Crystal record: W2CO (P-6m2)

W2CO was derived from Nb2CO (P-6m2; itself made from NbN by substitution) by replacing Nb by W.

Method
Structure relaxed by PBE in the program VASP. Relaxed separately: the machine-learned potential SevenNet-0.

Computing times, on virtual CPUs of a shared server
Method | k-points | One run
PBE (VASP) | 14×14×6 | 90 s on 1 CPU
r2SCAN (VASP) | 14×14×6 | 5.1 min on 2 CPUs
SevenNet-0 | n/a | under 1 s on 1 CPU
One run is the wall time to compute the 4-atom cell from scratch, at fixed geometry with those k-points, plus any analysis of its bands, orbitals and charges, which differs between methods.

A machine-learned potential finds that this structure, once disturbed, distorts and gains at least 181 meV per atom. The density of states is a broadened average over interpolated bands, and can be 20% or more from the value at the Fermi level itself. The formation energy's elemental references include diamond-cubic C. The Fermi velocity is from interpolated bands, which at times puts it 10 to 20% too low.

Structure
The crystal is hexagonal (P-6m2). Its primitive cell in POSCAR format:
W2CO
1.0
1.4517 2.5144 0
1.4517 -2.5144 0
0 0 -6.0278
C O W
1 1 2
Direct
0 0 0
0 0 0.5
0.3333 0.6667 0.2251
0.3333 0.6667 0.7749

Properties
Property | PBE | SevenNet-0
Formation energy (eV/atom) | −0.290 | n/a
Volume per atom (Å³) | 11.00 | 11.43
Density of states at E_F (states/eV per atom) | 0.51 | n/a
Mean Fermi velocity (10⁵ m/s) | 5.3 | n/a

It has no band gap in PBE, and the states at the Fermi level are mainly W d.

Stability
At 0 K, SevenNet-0 finds it unstable, with imaginary vibration at the zone centre (down to 276i cm⁻¹).